Trigonal Cr6SnSi from first principles

This crystal was derived from Cr3Si (Pm-3n) by replacing 50% of the Si by Sn in an ordered pattern, then rearranging the Sn and Si atoms into a pattern of space group P3.

The geometry is from r2SCAN (our DFT code, 500 eV cutoff) under symmetry constraints. Single-point runs followed with the hybrid HSE06 (our DFT code). Values from PBEsol (our DFT code) follow a separate relaxation.

Computing times, on virtual CPUs of a shared AMD EPYC server
Method | k-points | One run
r2SCAN (our DFT code) | 6×6×4 | 3 min on 2 CPUs
r2SCAN (VASP) | 6×6×4 | not given
PBEsol (our DFT code) | 6×6×4 | 3.7 min on 1 CPU
SCAN+rVV10 (VASP) | 6×6×4 | not given
HSE06 (our DFT code) | 6×6×4 | 3 min on 16 CPUs
HSEsol (our DFT code) | 6×6×4 | 2.5 min on 16 CPUs
One run is the wall time to compute the 24-atom cell from scratch, at fixed geometry with those k-points, plus any analysis of its bands, orbitals and charges, which differs between methods.

The properties listed below are for a state with no moment on Cr. HSE06 tends to make a metal's bands too wide and its moments too large, so a GGA is often nearer to measurement. The density of states is a broadened average over interpolated bands, and can be 20% or more from the value at the Fermi level itself. The k-mesh alone can make changes of about 3% in the density of states, so its trend here is hardly resolved.

data_Cr6SnSi
_symmetry_space_group_name_H-M 'P3'
_symmetry_Int_Tables_number 143
_cell_length_a 6.545
_cell_length_b 6.545
_cell_length_c 7.998
_cell_angle_alpha 90
_cell_angle_beta 90
_cell_angle_gamma 120
loop_
_atom_site_label
_atom_site_fract_x
_atom_site_fract_y
_atom_site_fract_z
Sn1 0 0 0.0083
Sn2 0.3333 0.6667 0.6571
Si1 0.6667 0.3333 0.3341
Sn3 0.3333 0.6667 0.1664
Si2 0.6667 0.3333 0.8267
Si3 0 0 0.5075
Cr1 0.6629 0.1008 0.0813
Cr2 0.2548 0.2446 0.7462
Cr3 0.3299 0.3927 0.4135
Cr4 0.0671 0.415 0.911
Cr5 0.4209 0.0977 0.5814
Cr6 0.2566 0.0098 0.2666

Method | Formation energy (eV/atom) | Volume per atom (Å³) | Density of states within 0.4 eV of E_F (states/eV per atom)
r2SCAN | 0.181 | 12.36 | 0.77
HSE06 | n/a | n/a | 0.55
PBEsol | −0.075 | 12.21 | 0.81

It has no band gap in r2SCAN, and the states at the Fermi level are mainly Cr d. It has none in HSE06 or HSEsol either.

At 0 K, the machine-learned potential PET-OMat-S finds no imaginary vibration at the zone centre. In r2SCAN it is unstable against its elements.